Computed properties of PtZn2Ge (P63/mmc)

This crystal was derived from IrZn2Ge (P63/mmc) by replacing Ir by Pt.

How was it computed?
The geometry is from r2SCAN (VASP, 500 eV cutoff) under symmetry constraints. Values from the machine-learned potential MACE-MPA-0 follow a separate relaxation.

Computing times, on virtual CPUs of a shared Intel Xeon server
Method | k-points | One run
r2SCAN (VASP) | 11×11×5 | not given
r2SCAN (GPAW) | 11×11×5 | 2.8 min on 8 CPUs
rMS-RPBEl (VASP) | 11×11×5 | not given
MACE-MPA-0 | n/a | under 1 s on 1 CPU
One run is the wall time to compute the 8-atom cell from scratch, at fixed geometry with those k-points, plus any analysis of its bands, orbitals and charges, which differs between methods.

The density of states is a broadened average over interpolated bands, and can be 20% or more from the value at the Fermi level itself.

Where are the atoms?
{"space_group": "P63/mmc (No. 194)", "abc_angstrom": [4.295, 4.295, 7.966], "angles": [90, 90, 120], "sites": [["Zn", "4f", 0.6667, 0.3333, 0.0777], ["Ge", "2b", 0, 0, 0.25], ["Pt", "2c", 0.3333, 0.6667, 0.25]]}

What is known of its stability?
At 0 K, MACE-MPA-0 finds a vibration that is very soft or unstable.

What does the calculation predict?
Property | Method and value
Formation energy (eV/atom) | r2SCAN gives −0.271, MACE-MPA-0 gives −0.289
Volume per atom (Å³) | r2SCAN gives 15.91, MACE-MPA-0 gives 16.30
Bulk modulus (GPa) | MACE-MPA-0 gives 117
Density of states at E_F (states/eV per atom) | r2SCAN gives 0.17

It has no band gap in r2SCAN.